Relaxed structures: NiGe

Films of NiGe with (010) faces were cut to different thicknesses. Each has the bulk's composition, and bare surfaces. The in-plane lattice was held at the bulk's, and all atoms relaxed.

The (010) surface of NiGe (Pmmn), 5.0 Å film, relaxed in PBE (GPAW):
6
Lattice="4.8613 0 0 0 3.2837 0 0 0 16.3661" pbc="T T F"
Ge 0.782 1.642 6.54
Ni 3.179 1.642 6.81
Ni 1.679 0 8.183
Ge 4.13 0 8.183
Ni 3.179 1.642 9.556
Ge 0.782 1.642 9.826

The (010) surface of NiGe (Pmmn), 6.7 Å film, relaxed in PBE (GPAW):
8
Lattice="4.8613 0 0 0 3.2837 0 0 0 18.0491" pbc="T T F"
Ge 0.706 1.642 6.524
Ni 3.097 1.642 6.796
Ni 1.609 0 8.18
Ge 4.035 0 8.185
Ge 0.827 1.642 9.864
Ni 3.253 1.642 9.869
Ni 1.764 0 11.253
Ge 4.155 0 11.525

The (010) surface of NiGe (Pmmn), 8.4 Å film, relaxed in PBE (GPAW):
10
Lattice="4.8613 0 0 0 3.2837 0 0 0 19.7321" pbc="T T F"
Ge 0.766 1.642 6.508
Ni 3.149 1.642 6.788
Ni 1.664 0 8.2
Ge 4.089 0 8.178
Ge 0.858 1.642 9.866
Ni 3.258 1.642 9.866
Ni 1.664 0 11.532
Ge 4.089 0 11.555
Ni 3.149 1.642 12.944
Ge 0.766 1.642 13.224

The (010) surface of NiGe (Pmmn), 10.1 Å film, relaxed in PBE (GPAW):
12
Lattice="4.8613 0 0 0 3.2837 0 0 0 21.4152" pbc="T T F"
Ge 0.724 1.642 6.512
Ni 3.105 1.642 6.801
Ni 1.619 0 8.204
Ge 4.044 0 8.187
Ge 0.811 1.642 9.871
Ni 3.2 1.642 9.884
Ni 1.661 0 11.531
Ge 4.05 0 11.545
Ge 0.817 1.642 13.228
Ni 3.242 1.642 13.211
Ni 1.756 0 14.614
Ge 4.137 0 14.903
